Magnetic moments of BiMn3O6 (P63mc)

The starting structure is that of Bi2O3 (P63mc), with the Bi on one of its sites replaced by Mn.

Method
VASP relaxed the atoms and the lattice in PBE+U, with PBE PAW potentials (O, Mn_pv, Bi), a 520 eV cutoff, Gaussian smearing of 0.05 eV, U = 3.9 eV on Mn d and 4×4×4 k-points along the computed cell's own vectors. r2SCAN was run once at that geometry, with no U, from the same starting spins. The spins are collinear and spin–orbit coupling is left out, so no moment has an orbital part. An atom's moment is the part within a sphere round it, so the atoms' moments needn't add up to the cell's. In a test, such moments on V to Ni lay typically 0.2 to 0.4 μB from measured ordered moments. In a test, a search of spin orders like the one below ended with antiparallel spins for three in four known antiferromagnets, and with parallel ones for seven in eight ferromagnets.

Computing times, on virtual CPUs of a shared server
Method | k-points | Work | Runs | Total CPU time
PBE+U (VASP) | 4×4×4 | 1 cell of 20 atoms, relaxed | 4 | 75 min
r2SCAN (VASP) | 4×4×4 | 1 cell of 20 atoms, fixed geometry | 1 | 34 min
A total includes any relaxation, mostly from another method's geometry, and further runs for band edges, spin states, other properties or references, whose cells and meshes can differ.

The atoms moved far, or the cell changed much in shape, as it relaxed. So its bonds may not be those of the starting structure. The PBE+U formation energy is against the pure elements, each relaxed by the same method but with no U on Mn. It includes the fitted corrections of Wang et al. (2021) that the Materials Project uses: −0.687 eV for each O and −1.668 eV for each Mn. In a test on known compounds, such values lay typically 0.05 eV per atom from measured enthalpies, and over 0.18 in one case of ten. It doesn't show whether the crystal is stable against other compounds.

Structure
The crystal is hexagonal (P63mc). Its 20-atom cell in fractional coordinates:
a, b, c = 7.01, 7.01, 5.895 Å; α, β, γ = 90°, 90°, 120°
O 0.5375 0.075 0.9509
O 0.5375 0.4625 0.9509
O 0.925 0.4625 0.9509
O 0.4625 0.925 0.4509
O 0.4625 0.5375 0.4509
O 0.075 0.5375 0.4509
O 0.7393 0.8697 0.7448
O 0.1303 0.2607 0.7448
O 0.1303 0.8697 0.7448
O 0.2607 0.1303 0.2448
O 0.8697 0.7393 0.2448
O 0.8697 0.1303 0.2448
Mn 0.3237 0.1619 0.8638
Mn 0.8381 0.6763 0.8638
Mn 0.8381 0.1619 0.8638
Mn 0.6763 0.8381 0.3638
Mn 0.1619 0.3237 0.3638
Mn 0.1619 0.8381 0.3638
Bi 0.3333 0.6667 0.7606
Bi 0.6667 0.3333 0.2606

Spin moments in μB, in the same order of atoms:
PBE+U: −0.05 −0.05 −0.05 −0.05 −0.05 −0.05 −0.02 −0.02 −0.02 −0.02 −0.02 −0.02 3.90 3.90 3.90 3.90 3.90 3.90 0.05 0.05
r2SCAN: 0.00 0.00 0.00 0.00 0.00 0.00 0.04 0.04 0.04 0.04 0.04 0.04 3.76 3.76 3.76 3.76 3.76 3.76 0.05 0.05

Results
Net spin moment of the 20-atom cell: PBE+U gives 24.00 μB, r2SCAN gives 24.00 μB
Formation energy: PBE+U gives −1.883 eV/atom
Volume: PBE+U gives 12.54 Å³ per atom

In PBE+U the state given has parallel spins, and a gap at the computed k-points. Its spins started with sizes of 5 μB on Mn. The crystal was first relaxed from a start with parallel spins, and two other patterns of signs were then tried at that geometry. The first state is the one given. The nearest other had antiparallel spins that don't cancel, with a net moment of 16.00 μB for this cell, and lay 5 meV per atom of Mn above it. So small a difference leaves the true order open. The relaxation kept the symmetry of the atoms and their starting spins. Any distortions of under 0.02 Å were then averaged out.